Crystal record: HfTa3V8 (P3m1)

The starting structure is a calculated one from the Open Quantum Materials Database.

Method
r2SCAN: meta-GGA DFT (our DFT code), gave the structure
PBEsol: plane-wave DFT (our DFT code), relaxed for itself
PET-MAD-S 1.6: machine-learned potential, relaxed for itself
HSE06: hybrid DFT (our DFT code), relaxed for itself

Computing times, on virtual CPUs of a shared AMD EPYC server
Method | k-points | One run
r2SCAN (our DFT code) | 7×7×4 | 1.9 min on 1 CPU
r2SCAN (VASP) | 7×7×4 | not given
PBEsol (our DFT code) | 7×7×4 | 77 s on 1 CPU
TM (VASP) | 7×7×4 | not given
r2SCAN+D3(BJ) (our DFT code) | 7×7×4 | 1.7 min on 1 CPU
HSE06 (our DFT code) | 7×7×4 | 1.9 min on 8 CPUs
HISS (our DFT code) | 7×7×4 | 2.1 min on 8 CPUs
PET-MAD-S 1.6 | n/a | under 1 s on 1 CPU
One run is the wall time to compute the 12-atom cell from scratch, at fixed geometry with those k-points, plus any analysis of its bands, orbitals and charges, which differs between methods.

HSE06 tends to make a metal's bands too wide and its moments too large, so a GGA is often nearer to measurement. The density of states is a broadened average over interpolated bands, and can be 20% or more from the value at the Fermi level itself.

Structure
Trigonal, P3m1 (No. 156), with a = 5.092 Å, c = 8.114 Å
V 1b (1/3, 2/3, 0.438), 1b (1/3, 2/3, 0.937), 3d (0.5037, 0.0074, 0.190), 3d (0.1636, 0.3272, 0.683)
Hf 1a (0, 0, 0.000)
Ta 1a (0, 0, 0.379), 1c (2/3, 1/3, 0.500), 1c (2/3, 1/3, 0.871)

Properties
Property | r2SCAN | PBEsol | PET-MAD-S 1.6 | HSE06
Formation energy (eV/atom) | −0.087 | −0.084 | −0.065 | −0.112
Bulk modulus (GPa) | n/a | 199 | 152 | 205
Density of states within 0.4 eV of E_F (states/eV per atom) | 1.22 | 1.16 | n/a | 0.96
Shear modulus (GPa) | n/a | 39 | 58 | n/a

Stability
At 0 K, PBEsol finds no imaginary vibration at the zone centre.